Relaxed structures: InGaN2

Superlattices of InGaN2 and InAlN2 were built with (001) interfaces. Each has n planes of Ga and then n of Al, and n was varied. Indices refer to the conventional cell of the ordered crystal (Pmc21). Each stands free: its atoms and lattice relaxed, so the two kinds of layer share one in-plane lattice. The two pure crystals are given unstrained, in the same structure.

In2AlGaN4 (Pm), 1 + 1 superlattice, relaxed in PBEsol (VASP):
{"group": "Pm", "cell": {"a": 5.414, "b": 3.316, "c": 5.803, "beta": 90.06}, "sites": [["Al", "1a", 0.0012, 0, 0.3377], ["Ga", "1a", 0.5021, 0, 0.6598], ["In", "1b", 0.0002, 0.5, 0.8266], ["In", "1b", 0.5017, 0.5, 0.1759], ["N", "1a", 0.3499, 0, 0.3572], ["N", "1a", 0.8605, 0, 0.6354], ["N", "1b", 0.4006, 0.5, 0.8174], ["N", "1b", 0.9038, 0.5, 0.19]]}

In2AlGaN4 (Pm), 2 + 2 superlattice, relaxed in PBEsol (VASP):
{"group": "Pm", "cell": {"a": 5.803, "b": 3.317, "c": 10.828, "beta": 90.0}, "sites": [["Al", "1a", 0.3387, 0, 0.5002], ["Al", "1a", 0.6614, 0, 0.7479], ["Ga", "1a", 0.3391, 0, 0.9983], ["Ga", "1a", 0.6607, 0, 0.2503], ["In", "1b", 0.1747, 0.5, 0.748], ["In", "1b", 0.1748, 0.5, 0.2511], ["In", "1b", 0.8245, 0.5, 0.5017], ["In", "1b", 0.826, 0.5, 0.9973], ["N", "1a", 0.3581, 0, 0.3256], ["N", "1a", 0.3639, 0, 0.8192], ["N", "1a", 0.6349, 0, 0.5738], ["N", "1a", 0.6431, 0, 0.071], ["N", "1b", 0.1832, 0.5, 0.0505], ["N", "1b", 0.1893, 0.5, 0.5474], ["N", "1b", 0.8107, 0.5, 0.7959], ["N", "1b", 0.8167, 0.5, 0.3019]]}
